Relaxed structures: WP2

In WP2, one W atom in 12 was replaced by Zr, Pb or Bi. All runs used one cell of 36 atoms, in which the atoms and the lattice relaxed.

WP2 (Cmc21), relaxed in HSE06:
{"group": "Cmc2_1", "cell": {"a": 3.158, "b": 11.128, "c": 4.962}, "sites": [["P", "4a", 0, 0.2985, 0.3003], ["P", "4a", 0, 0.4305, 0.6169], ["W", "4a", 0, 0.0932, 0.4999]]}

WP2 (Cmc21), relaxed in HSEsol:
{"group": "Cmc2_1", "cell": {"a": 3.137, "b": 11.082, "c": 4.933}, "sites": [["P", "4a", 0, 0.0698, 0.1169], ["P", "4a", 0, 0.2021, 0.8], ["W", "4a", 0, 0.4069, 0.0001]]}

Zr substituting for W in WP2 (Cmc21), 1 in 12, relaxed in r2SCAN:
36
Lattice="-4.8279 -5.6169 -5.0088 4.8279 5.6036 -4.9937 4.8279 -5.6036 4.9937" pbc="T T T"
P 1.609 -0.762 -8.075
P -1.601 -2.251 -6.507
P 1.609 -2.226 -6.497
P 3.222 3.374 -6.487
P -0.066 -4.858 -5.583
P 3.285 -4.858 -5.583
P -3.219 -4.843 -5.603
P 1.609 0.794 -5.593
W 0.019 -1.046 -5.008
W 3.199 -1.046 -5.008
W 4.83 4.566 -4.979
P 0.003 -3.38 -4.006
P 3.216 -3.38 -4.006
P 4.756 2.284 -4.011
P -0.009 -6.377 -3.084
P 3.227 -6.377 -3.084
P 4.719 -0.851 -3.148
P 1.609 -0.783 -3.091
W -1.613 -4.555 -2.49
W 1.609 -4.565 -2.492
W 4.832 -4.555 -2.49
W 3.185 1.039 -2.502
Zr 6.437 0.955 -2.548
P -0.008 -7.854 -1.513
P 1.609 -2.251 -1.496
P 4.825 -2.23 -1.493
P 0.026 -4.834 -0.56
P 3.193 -4.834 -0.56
W 1.609 -6.679 -0.01
W 3.216 -1.037 0.014
W 6.437 -1.026 0.032
P 1.609 -8.99 0.984
P 3.291 -3.32 0.982
P 6.437 -3.344 0.982
P 3.327 -6.455 1.845
W 4.862 -4.565 2.492

Zr substituting for W in WP2 (Cmc21), 1 in 12, relaxed in PBEsol:
36
Lattice="-4.7713 -5.5956 -4.9693 4.7713 5.5841 -4.9564 4.7713 -5.5841 4.9564" pbc="T T T"
P 1.59 -0.767 -8.013
P -1.583 -2.272 -6.453
P 1.59 -2.253 -6.447
P 3.183 3.331 -6.429
P -3.181 -4.813 -5.558
P -0.053 -4.824 -5.546
P 3.234 -4.824 -5.546
P 1.59 0.799 -5.548
W 0.018 -1.041 -4.978
W 3.163 -1.041 -4.978
W 4.772 4.556 -4.949
P 0.002 -3.34 -3.971
P 3.178 -3.34 -3.971
P 4.702 2.305 -3.972
P -0.009 -6.363 -3.059
P 3.189 -6.363 -3.059
P 4.67 -0.857 -3.116
P 1.59 -0.792 -3.069
W 1.59 -4.55 -2.476
W -1.592 -4.54 -2.474
W 4.773 -4.54 -2.474
W 3.149 1.034 -2.489
Zr 6.362 0.952 -2.538
P -0.007 -7.856 -1.497
P 1.59 -2.268 -1.476
P 4.769 -2.253 -1.473
P 0.024 -4.804 -0.552
P 3.157 -4.804 -0.552
W 1.59 -6.65 -0.013
W 3.18 -1.028 0.007
W 6.362 -1.019 0.025
P 1.59 -8.929 0.984
P 3.25 -3.279 0.984
P 6.362 -3.306 0.98
P 3.282 -6.441 1.84
W 4.803 -4.55 2.468

Zr substituting for W in WP2 (Cmc21), 1 in 12, relaxed in HSE06:
36
Lattice="-4.7959 -5.591 -4.978 4.7959 5.5772 -4.9624 4.7959 -5.5772 4.9624" pbc="T T T"
P 1.599 -0.763 -8.022
P -1.591 -2.251 -6.466
P 1.599 -2.231 -6.457
P 3.201 3.348 -6.442
P -3.197 -4.818 -5.568
P 1.599 0.795 -5.556
P -0.068 -4.828 -5.549
P 3.266 -4.828 -5.549
W 0.019 -1.039 -4.982
W 3.178 -1.039 -4.982
W 4.798 4.548 -4.952
P 0.003 -3.354 -3.981
P 3.194 -3.354 -3.981
P 4.728 2.283 -3.98
P -0.01 -6.35 -3.063
P 3.207 -6.35 -3.063
P 4.681 -0.856 -3.127
P 1.599 -0.784 -3.072
W -1.601 -4.535 -2.478
W 1.599 -4.548 -2.479
W 4.798 -4.535 -2.478
Zr 6.395 0.939 -2.541
W 3.166 1.032 -2.491
P -0.008 -7.828 -1.504
P 1.599 -2.249 -1.486
P 4.792 -2.229 -1.479
P 0.026 -4.806 -0.552
P 3.171 -4.806 -0.552
W 1.599 -6.643 -0.011
W 3.196 -1.029 0.011
W 6.395 -1.012 0.025
P 1.599 -8.941 0.977
P 3.266 -3.295 0.983
P 6.395 -3.317 0.975
P 3.312 -6.433 1.836
W 4.827 -4.545 2.471

Zr substituting for W in WP2 (Cmc21), 1 in 12, relaxed in HSEsol:
36
Lattice="-4.7619 -5.5665 -4.9489 4.7619 5.5523 -4.933 4.7619 -5.5523 4.933" pbc="T T T"
P 1.587 -0.762 -7.976
P -1.579 -2.249 -6.428
P 1.587 -2.231 -6.42
P 3.178 3.325 -6.401
P -3.175 -4.795 -5.536
P -0.067 -4.804 -5.517
P 3.241 -4.804 -5.517
P 1.587 0.792 -5.523
W 0.018 -1.035 -4.956
W 3.156 -1.035 -4.956
W 4.763 4.529 -4.924
P 0.004 -3.331 -3.957
P 3.171 -3.331 -3.957
P 4.695 2.28 -3.953
P 4.647 -0.855 -3.108
P 1.587 -0.783 -3.055
P -0.011 -6.324 -3.045
P 3.185 -6.324 -3.045
W -1.589 -4.514 -2.464
W 1.587 -4.53 -2.464
W 4.763 -4.514 -2.464
Zr 6.349 0.931 -2.528
W 3.144 1.027 -2.478
P -0.008 -7.802 -1.495
P 1.587 -2.246 -1.476
P 4.758 -2.227 -1.468
P 0.026 -4.782 -0.549
P 3.149 -4.782 -0.549
W 1.587 -6.611 -0.012
W 3.173 -1.023 0.009
W 6.349 -1.005 0.024
P 1.587 -8.894 0.971
P 3.241 -3.273 0.98
P 6.349 -3.295 0.97
P 3.29 -6.408 1.825
W 4.792 -4.526 2.455

Pb substituting for W in WP2 (Cmc21), 1 in 12, relaxed in r2SCAN:
36
Lattice="-4.8648 -5.6338 -5.0299 4.8648 5.6326 -5.0286 4.8648 -5.6326 5.0286" pbc="T T T"
P 1.622 -0.764 -8.097
P -1.622 -2.259 -6.517
P 3.22 3.408 -6.519
P 1.622 -2.149 -6.44
P -3.243 -4.865 -5.585
P -0.081 -4.922 -5.595
P 3.324 -4.922 -5.595
P 1.622 0.797 -5.615
W 0.025 -1.049 -5.009
W 3.219 -1.049 -5.009
W 4.858 4.571 -4.985
P 4.51 2.311 -4.152
P 0.003 -3.411 -4.03
P 3.241 -3.411 -4.03
P 4.722 -0.88 -3.167
P 0.008 -6.408 -3.074
P 3.236 -6.408 -3.074
P 1.622 -0.805 -3.085
Pb 6.486 1.246 -2.817
W -1.63 -4.583 -2.491
W 1.622 -4.579 -2.49
W 4.873 -4.583 -2.491
W 3.17 1.031 -2.487
P 0.001 -7.892 -1.489
P 1.622 -2.265 -1.474
P 4.888 -2.224 -1.49
P 0.011 -4.867 -0.601
P 3.232 -4.867 -0.601
W 1.622 -6.701 0.002
W 3.25 -1.062 0.044
W 6.486 -1.039 0.054
P 3.598 -3.321 0.877
P 1.622 -9.019 1.023
P 6.486 -3.354 0.987
P 3.386 -6.513 1.862
W 4.939 -4.601 2.542

Pb substituting for W in WP2 (Cmc21), 1 in 12, relaxed in PBEsol:
36
Lattice="-4.8053 -5.6096 -4.9987 4.8053 5.6062 -4.9949 4.8053 -5.6062 4.9949" pbc="T T T"
P 1.602 -0.785 -8.039
P -1.6 -2.279 -6.469
P 3.177 3.362 -6.464
P 1.602 -2.189 -6.379
P -0.061 -4.882 -5.57
P 3.264 -4.882 -5.57
P 1.602 0.796 -5.579
P -3.203 -4.834 -5.538
W 0.019 -1.043 -4.983
W 3.184 -1.043 -4.983
W 4.796 4.559 -4.956
P 4.408 2.323 -4.133
P 0 -3.367 -4
P 3.203 -3.367 -4
P 0.007 -6.385 -3.052
P 3.196 -6.385 -3.052
P 4.668 -0.885 -3.136
P 1.602 -0.818 -3.065
Pb 6.407 1.235 -2.857
W -1.611 -4.564 -2.481
W 1.602 -4.556 -2.478
W 4.814 -4.564 -2.481
W 3.132 1.022 -2.466
P -0.002 -7.885 -1.475
P 1.602 -2.279 -1.452
P 4.832 -2.245 -1.469
P 0.008 -4.839 -0.602
P 3.195 -4.839 -0.602
W 1.602 -6.668 -0.003
W 3.213 -1.048 0.039
W 6.407 -1.026 0.048
P 3.6 -3.283 0.862
P 1.602 -8.946 1.023
P 6.407 -3.313 0.984
P 3.341 -6.491 1.859
W 4.877 -4.584 2.529

Pb substituting for W in WP2 (Cmc21), 1 in 12, relaxed in HSE06:
36
Lattice="-4.8352 -5.6038 -4.992 4.8352 5.6047 -4.993 4.8352 -5.6047 4.993" pbc="T T T"
P 1.612 -0.77 -8.027
P -1.612 -2.256 -6.466
P 3.199 3.38 -6.464
P 1.612 -2.167 -6.383
P -0.073 -4.888 -5.563
P 3.297 -4.888 -5.563
P 1.612 0.799 -5.568
P -3.223 -4.838 -5.536
W 0.026 -1.039 -4.975
W 3.197 -1.039 -4.975
W 4.828 4.557 -4.951
P 4.469 2.31 -4.121
P 0.003 -3.382 -4.001
P 3.221 -3.382 -4.001
P 4.686 -0.883 -3.137
P 1.612 -0.808 -3.06
P 0.005 -6.376 -3.047
P 3.219 -6.376 -3.047
Pb 6.447 1.241 -2.847
W -1.621 -4.563 -2.472
W 1.612 -4.557 -2.472
W 4.844 -4.563 -2.472
W 3.154 1.022 -2.472
P 0.001 -7.86 -1.473
P 1.612 -2.261 -1.458
P 4.86 -2.225 -1.471
P 0.009 -4.836 -0.595
P 3.214 -4.836 -0.595
W 1.612 -6.658 0.009
W 3.231 -1.048 0.042
W 6.447 -1.026 0.047
P 3.59 -3.295 0.872
P 1.612 -8.962 1.02
P 6.447 -3.323 0.986
P 3.373 -6.488 1.856
W 4.904 -4.583 2.521

Pb substituting for W in WP2 (Cmc21), 1 in 12, relaxed in HSEsol:
36
Lattice="-4.8001 -5.5759 -4.9625 4.8001 5.5785 -4.9654 4.8001 -5.5785 4.9654" pbc="T T T"
P 1.6 -0.771 -7.98
P -1.601 -2.251 -6.428
P 3.175 3.357 -6.424
P 1.6 -2.171 -6.344
P -0.067 -4.859 -5.534
P 3.267 -4.859 -5.534
P -3.2 -4.81 -5.501
P 1.6 0.796 -5.537
W 0.024 -1.033 -4.949
W 3.176 -1.033 -4.949
W 4.793 4.539 -4.924
P 4.43 2.306 -4.098
P 0.003 -3.359 -3.977
P 3.197 -3.359 -3.977
P 4.652 -0.88 -3.115
P 0.005 -6.346 -3.028
P 3.195 -6.346 -3.028
P 1.6 -0.807 -3.043
Pb 6.4 1.234 -2.85
W -1.609 -4.541 -2.458
W 1.6 -4.535 -2.457
W 4.809 -4.541 -2.458
W 3.132 1.016 -2.456
P 0.001 -7.829 -1.462
P 4.826 -2.222 -1.458
P 1.6 -2.256 -1.446
P 0.007 -4.81 -0.593
P 3.193 -4.81 -0.593
W 1.6 -6.621 0.011
W 3.208 -1.04 0.041
W 6.4 -1.018 0.047
P 3.57 -3.272 0.868
P 1.6 -8.91 1.018
P 6.4 -3.301 0.983
P 3.349 -6.459 1.85
W 4.868 -4.562 2.509

Bi substituting for W in WP2 (Cmc21), 1 in 12, relaxed in r2SCAN:
36
Lattice="-4.8642 -5.639 -5.0385 4.8642 5.64 -5.0396 4.8642 -5.64 5.0396" pbc="T T T"
P 1.621 -0.742 -8.126
P -1.613 -2.259 -6.535
P 1.621 -2.121 -6.47
P 3.217 3.413 -6.533
P -3.243 -4.874 -5.606
P -0.076 -4.938 -5.587
P 3.319 -4.938 -5.587
P 1.621 0.807 -5.628
W 0.023 -1.044 -5.021
W 3.219 -1.044 -5.021
W 4.862 4.58 -5.001
P 4.549 2.312 -4.154
P 0.005 -3.412 -4.034
P 3.238 -3.412 -4.034
P 4.725 -0.894 -3.177
P 0.002 -6.414 -3.077
P 3.241 -6.414 -3.077
P 1.621 -0.8 -3.092
Bi 6.486 1.249 -2.807
W -1.635 -4.579 -2.5
W 1.621 -4.583 -2.493
W 4.878 -4.579 -2.5
W 3.179 1.026 -2.495
P -0.008 -7.899 -1.495
P 1.621 -2.265 -1.485
P 4.89 -2.227 -1.493
P 0.012 -4.872 -0.599
P 3.23 -4.872 -0.599
W 1.621 -6.714 -0.001
W 3.245 -1.06 0.038
W 6.486 -1.051 0.079
P 3.558 -3.328 0.885
P 1.621 -9.032 1.017
P 6.486 -3.373 1.007
P 3.382 -6.534 1.862
W 4.928 -4.614 2.545

Bi substituting for W in WP2 (Cmc21), 1 in 12, relaxed in PBEsol:
36
Lattice="-4.8059 -5.6134 -5.0056 4.8059 5.6129 -5.0051 4.8059 -5.6129 5.0051" pbc="T T T"
P 1.602 -0.763 -8.066
P -1.593 -2.277 -6.485
P 3.176 3.366 -6.476
P 1.602 -2.161 -6.409
P -0.06 -4.894 -5.56
P 3.264 -4.894 -5.56
P -3.204 -4.841 -5.559
P 1.602 0.809 -5.591
W 0.02 -1.037 -4.995
W 3.184 -1.037 -4.995
W 4.8 4.567 -4.971
P 4.455 2.325 -4.132
P 0.004 -3.366 -4.003
P 3.2 -3.366 -4.003
P 0.001 -6.39 -3.055
P 3.202 -6.39 -3.055
P 4.667 -0.901 -3.146
P 1.602 -0.811 -3.071
Bi 6.408 1.218 -2.835
W -1.615 -4.559 -2.489
W 1.602 -4.561 -2.48
W 4.819 -4.559 -2.489
W 3.142 1.019 -2.476
P -0.009 -7.89 -1.48
P 1.602 -2.278 -1.463
P 4.833 -2.247 -1.471
P 0.008 -4.841 -0.6
P 3.196 -4.841 -0.6
W 1.602 -6.677 -0.004
W 3.21 -1.046 0.034
W 6.408 -1.036 0.07
P 3.555 -3.287 0.873
P 1.602 -8.959 1.016
P 6.408 -3.329 1.004
P 3.343 -6.514 1.859
W 4.868 -4.594 2.529

Bi substituting for W in WP2 (Cmc21), 1 in 12, relaxed in HSE06:
36
Lattice="-4.8267 -5.6128 -5.0071 4.8267 5.6163 -5.0111 4.8267 -5.6163 5.0111" pbc="T T T"
P 1.609 -0.743 -8.065
P -1.595 -2.257 -6.498
P 3.189 3.387 -6.485
P 1.609 -2.136 -6.419
P -3.218 -4.852 -5.567
P -0.071 -4.908 -5.557
P 3.289 -4.908 -5.557
P 1.609 0.812 -5.588
W 0.02 -1.034 -4.994
W 3.198 -1.034 -4.994
W 4.824 4.568 -4.976
P 4.508 2.312 -4.131
P 0.003 -3.383 -4.014
P 3.215 -3.383 -4.014
P 4.683 -0.907 -3.153
P -0.003 -6.383 -3.053
P 3.221 -6.383 -3.053
P 1.609 -0.798 -3.072
Bi 6.436 1.239 -2.822
W -1.623 -4.559 -2.484
W 1.609 -4.562 -2.479
W 4.841 -4.559 -2.484
W 3.163 1.016 -2.484
P -0.014 -7.873 -1.487
P 1.609 -2.26 -1.475
P 4.855 -2.229 -1.474
P 0.017 -4.842 -0.595
P 3.201 -4.842 -0.595
W 1.609 -6.679 0
W 3.221 -1.048 0.035
W 6.436 -1.038 0.079
P 3.536 -3.304 0.88
P 1.609 -8.985 1.01
P 6.436 -3.348 1.011
P 3.362 -6.523 1.858
W 4.881 -4.601 2.527

Bi substituting for W in WP2 (Cmc21), 1 in 12, relaxed in HSEsol:
36
Lattice="-4.7924 -5.5858 -4.9785 4.7924 5.5898 -4.983 4.7924 -5.5898 4.983" pbc="T T T"
P 1.597 -0.745 -8.019
P -1.584 -2.253 -6.46
P 1.597 -2.137 -6.379
P 3.165 3.364 -6.444
P 1.597 0.809 -5.557
P -0.067 -4.88 -5.528
P 3.262 -4.88 -5.528
P -3.195 -4.828 -5.533
W 0.018 -1.029 -4.968
W 3.176 -1.029 -4.968
W 4.789 4.549 -4.948
P 4.469 2.307 -4.108
P 0.004 -3.359 -3.99
P 3.191 -3.359 -3.99
P 4.648 -0.906 -3.133
P 1.597 -0.796 -3.055
P -0.003 -6.354 -3.034
P 3.198 -6.354 -3.034
Bi 6.39 1.23 -2.819
W -1.611 -4.538 -2.471
W 1.597 -4.54 -2.465
W 4.806 -4.538 -2.471
W 3.142 1.01 -2.47
P -0.014 -7.843 -1.477
P 1.597 -2.255 -1.464
P 4.822 -2.226 -1.461
P 0.016 -4.816 -0.592
P 3.179 -4.816 -0.592
W 1.597 -6.643 0.001
W 3.198 -1.041 0.035
W 6.39 -1.03 0.077
P 3.519 -3.282 0.875
P 1.597 -8.934 1.006
P 6.39 -3.325 1.006
P 3.339 -6.495 1.85
W 4.845 -4.58 2.513
